MnNi2 (I4/mmm)

This crystal was derived from FeNi2 (I4/mmm; itself made from Ni by substitution) by replacing Fe by Mn.

Our DFT code relaxed the cell in PBEsol, with our DFT code's soft PAW datasets, plane waves to 420 eV, Gaussian smearing of 0.1 eV. That geometry also served for LAK (VASP). A copy was also relaxed with the machine-learned potential SevenNet-l3i5.

Computing times, on virtual CPUs of a shared Intel Xeon (Granite Rapids) server
Method | k-points | One run
PBEsol (our DFT code) | 14×14×14 | 2.3 min on 1 CPU
LAK (VASP) | 14×14×14 | not given
SevenNet-l3i5 | n/a | under 1 s on 1 CPU
One run is the wall time to compute the 3-atom cell from scratch, at fixed geometry with those k-points, plus any analysis of its bands, orbitals and charges, which differs between methods.

The density of states is a broadened average over interpolated bands, and can be 20% or more from the value at the Fermi level itself. The formation energy's elemental references include antiferromagnetic fcc Mn. Bulk MnNi2 was computed with parallel spins. At its relaxed geometry under PBEsol, the lower of two antiparallel starts ends about 175 meV per magnetic atom lower, so the moment, gap and stability given are not the ground state's.

data_MnNi2
_symmetry_space_group_name_H-M 'I4/mmm'
_symmetry_Int_Tables_number 139
_cell_length_a 2.426
_cell_length_b 2.426
_cell_length_c 10.505
_cell_angle_alpha 90
_cell_angle_beta 90
_cell_angle_gamma 90
loop_
_atom_site_label
_atom_site_fract_x
_atom_site_fract_y
_atom_site_fract_z
Mn1 0 0 0.5
Ni1 0 0 0.1635

At 0 K, SevenNet-l3i5 finds no imaginary vibration at the zone centre.

Property | Method and value
Formation energy (eV/atom) | PBEsol gives 0.002, SevenNet-l3i5 gives −0.090
Spin moment per atom (μB) | PBEsol gives 0.26, LAK gives 1.57
Volume per atom (Å³) | PBEsol gives 10.30, SevenNet-l3i5 gives 10.63
Bulk modulus (GPa) | SevenNet-l3i5 gives 221
Density of states at E_F (states/eV per atom) | PBEsol gives 1.51, LAK gives 0.51

It has no band gap in PBEsol, and the states at the Fermi level are mainly Ni d and Mn d. With 19×19×19 k-points in place of 14×14×14, PBEsol converged to another spin state. The force field MEAM disagrees on the volume per atom, giving 11.43 Å³.